Computed properties of Ni3Zn3GaAs (Amm2)

This crystal was modelled from Ni3Zn3GaSb (Amm2; itself made from Cu3Sn by substitution) by replacing Sb by As.

The geometry is from PBEsol (VASP, 450 eV cutoff) under symmetry constraints. Values from the machine-learned potential PET-OMat-S follow a separate relaxation.

Computing times, on virtual CPUs of a shared server
Method | k-points | One run
PBEsol (VASP) | 9×8×8 | 3.9 min on 1 CPU
r2SCAN (VASP) | 9×8×8 | 4.5 min on 6 CPUs
PET-OMat-S | n/a | under 1 s on 1 CPU
One run is the wall time to compute the 8-atom cell from scratch, at fixed geometry with those k-points, plus any analysis of its bands, orbitals and charges, which differs between methods.

The density of states is a broadened average over interpolated bands, and can be 20% or more from the value at the Fermi level itself. The properties listed below are for a state with no moment on Ni.

The crystal is orthorhombic (Amm2). Its primitive cell in JSON:
{"lattice_angstrom": [[0.0, 4.2339, 0.0], [-2.6714, 0.0, 4.4732], [2.6714, 0.0, 4.4732]], "species": ["Ni", "Ni", "Ni", "Zn", "Zn", "Zn", "Ga", "As"], "fractional": [[0.5, 0.1802, 0.658], [0.0, 0.8304, 0.8304], [0.5, 0.658, 0.1802], [0.0, 0.3253, 0.8313], [0.5, 0.1504, 0.1504], [0.0, 0.8313, 0.3253], [0.5, 0.6871, 0.6871], [0.0, 0.3373, 0.3373]]}

Property | Method and value
Formation energy (eV/atom) | PBEsol gives −0.123, PET-OMat-S gives −0.097
Volume per atom (Å³) | PBEsol gives 12.65, PET-OMat-S gives 13.24
Bulk modulus (GPa) | PET-OMat-S gives 114
Density of states at E_F (states/eV per atom) | PBEsol gives 0.44

It has no band gap in PBEsol, and the states at the Fermi level are mainly Ni d.

At 0 K, PET-OMat-S finds no imaginary vibration in a supercell of 64 atoms.